Tetragonal CaMgGe2Al from first principles

CaMgGe2Al was built from CaMgGa2Al (I-4m2) by replacing Ga by Ge.

The geometry is from r2SCAN (our DFT code, 500 eV cutoff) under symmetry constraints. Values from PBEsol (our DFT code) follow a separate relaxation.

Computing times, on virtual CPUs of a shared Intel Xeon server
Method | k-points | One run
r2SCAN (our DFT code) | 9×9×9 | 93 s on 1 CPU
PBEsol (our DFT code) | 9×9×9 | 60 s on 1 CPU
MS1 (VASP) | 9×9×9 | not given
r2SCAN+D3(BJ) (VASP) | 9×9×9 | not given
HSE06 (our DFT code) | 7×7×7 | 2.1 min on 4 CPUs
One run is the wall time to compute the 5-atom cell from scratch, at fixed geometry with those k-points, plus any analysis of its bands, orbitals and charges, which differs between methods.

The plasma energy is the unscreened one, from the bands' slopes on the Fermi surface, which was sampled on a fine grid of its own, and not on the k-mesh. It is not the plasmon's energy, which is shifted by transitions between bands. Among metals that have been measured, Drude fits to optical data mostly come within 10% of such values for simple and noble metals. They are up to about 40% lower for transition metals and their compounds, and lower still for strongly correlated ones. The mean over directions is a root mean square, and can be far from the value in any one direction: here the values in the basal plane and along c differ by a factor of up to 2.0. The resistivity is only the part that phonons cause in a perfect, ordered crystal, by the Boltzmann equation with harmonic phonons and no thermal expansion. In tests, half of 74 compounds measured 1.1 to 2 times r2SCAN's value, or 1.2 to 2.1 times PBEsol's, in part from their defects. A quarter measured more, carbides often several times as much, and a few about a third less than was computed. The mean over directions is the inverse of the mean conductivity, and is near a polycrystal's value.

Property | r2SCAN | PBEsol
Formation energy (eV/atom) | −0.402 | −0.383
Volume per atom (Å³) | 21.05 | 20.75
Resistivity from phonons at 300 K (mean over directions), in μΩ cm | 44.4 | 29.8
Drude plasma energy (mean over directions), in eV | 4.73 | 4.91

It has no band gap in r2SCAN. It has none in HSE06 either.

At 0 K, r2SCAN finds no imaginary vibration in a supercell of 135 atoms.

The crystal is tetragonal (I-4m2). Its primitive cell in JSON:
{"lattice_angstrom": [[0.0, -4.2387, 0.0], [-4.2387, 0.0, 0.0], [2.1193, -2.1193, -5.8585]], "species": ["Mg", "Al", "Ca", "Ge", "Ge"], "fractional": [[0.25, 0.25, 0.5], [0.75, 0.75, 0.5], [0.0, 0.0, 0.0], [0.3872, 0.6128, 0.2256], [0.6128, 0.3872, 0.7744]]}